Relaxed structures: YScGaN3

One point defect at a time was put into YScGaN3: N vacancy (next to 3 Sc and 3 Y); Y-on-Ga antisite. The perfect cell has 24 atoms. Its lattice was held, and the atoms relaxed.

A neutral N vacancy (next to 3 Sc and 3 Y) in YScGaN3 (P3m1), 24-atom cell, relaxed in PBEsol (Quantum ESPRESSO):
{"group": "P3m1", "cell": {"a": 6.462, "c": 7.685}, "sites": [["Ga", "1a", 0, 0, 0.6592], ["Ga", "3d", 0.5002, 0.0004, 0.6626], ["N", "1b", "1/3", "2/3", 0.5056], ["N", "1c", "2/3", "1/3", 0.8105], ["N", "3d", 0.167, 0.334, 0.807], ["N", "3d", 0.3313, 0.1657, 0.5062], ["N", "3d", 0.5002, 0.0004, 0.181], ["Sc", "1c", "2/3", "1/3", 0.3434], ["Sc", "3d", 0.172, 0.344, 0.3543], ["Y", "1b", "1/3", "2/3", 0.9983], ["Y", "3d", 0.3368, 0.1684, 0.9901]]}

A neutral Y-on-Ga antisite in YScGaN3 (P3m1), 24-atom cell, relaxed in PBEsol (Quantum ESPRESSO):
{"group": "P3m1", "cell": {"a": 6.462, "c": 7.685}, "sites": [["Ga", "3d", 0.0003, 0.5002, 0.6625], ["N", "1a", 0, 0, 0.1781], ["N", "1b", "1/3", "2/3", 0.5109], ["N", "1c", "2/3", "1/3", 0.8052], ["N", "3d", 0.0016, 0.5008, 0.1804], ["N", "3d", 0.1705, 0.341, 0.8213], ["N", "3d", 0.3423, 0.1711, 0.4953], ["Sc", "1c", "2/3", "1/3", 0.3481], ["Sc", "3d", 0.1691, 0.3383, 0.3429], ["Y", "1a", 0, 0, 0.6574], ["Y", "1b", "1/3", "2/3", 0.9974], ["Y", "3d", 0.3359, 0.168, 0.9986]]}
